Computed properties of Ca4Au2SbP (P2/m)

This crystal was built from Ba4Au2AsP (P2/m) by replacing Ba by Ca, then replacing As by Sb.

The geometry is from r2SCAN (our DFT code, 500 eV cutoff) under symmetry constraints. Single-point runs followed with the hybrid HSE06 (VASP). Values from PBEsol (our DFT code) and the machine-learned potential PET-OMat-S follow a separate relaxation.

Computing times, on virtual CPUs of a shared Intel Xeon server
Method | k-points | One run
r2SCAN (our DFT code) | 6×8×5 | 3 min on 4 CPUs
PBEsol (our DFT code) | 6×8×5 | 2.2 min on 4 CPUs
HISS (our DFT code) | 6×8×5 | 3.1 min on 8 CPUs
HSE06 (VASP) | 3×5×3 | not given
PET-OMat-S | n/a | under 1 s on 1 CPU
One run is the wall time to compute the 8-atom cell from scratch, at fixed geometry with those k-points, plus any analysis of its bands, orbitals and charges, which differs between methods.

The cell's proportions changed by 79% as it relaxed. To within 0.02 Å, the relaxed crystal has the higher symmetry P4/mmm. In a test of crystals so near a higher symmetry, about one in twenty had stopped over 1 meV per atom short of its minimum. Spin-orbit coupling is left out of the properties listed below, though the crystal holds Sb. The formation energy's elemental references include orthorhombic P.

{"space_group": "P2/m (No. 10)", "abc_angstrom": [5.156, 5.156, 7.331], "angles": [90, 90.01, 90], "sites": [["P", "1c", 0, 0, 0.5], ["Sb", "1e", 0.5, 0.5, 0], ["Ca", "2m", 0.5001, 0, 0.2606], ["Ca", "2n", 0.0001, 0.5, 0.2608], ["Au", "1a", 0, 0, 0], ["Au", "1h", 0.5, 0.5, 0.5]]}

At 0 K, r2SCAN finds no imaginary vibration at the zone centre.

Band gap (eV): r2SCAN gives 0.03, HSE06 gives 0.14, PBEsol gives 0.00
Formation energy (eV/atom): r2SCAN gives −1.019, PBEsol gives −0.907, PET-OMat-S gives −0.918
Volume per atom (Å³): r2SCAN gives 24.36, PBEsol gives 23.49, PET-OMat-S gives 24.88
Bulk modulus (GPa): PET-OMat-S gives 48
Highest TO phonon at Γ (cm⁻¹): r2SCAN gives 238, PBEsol gives 234, PET-OMat-S gives 225

The r2SCAN gap is so narrow that the bands may be crossed or inverted.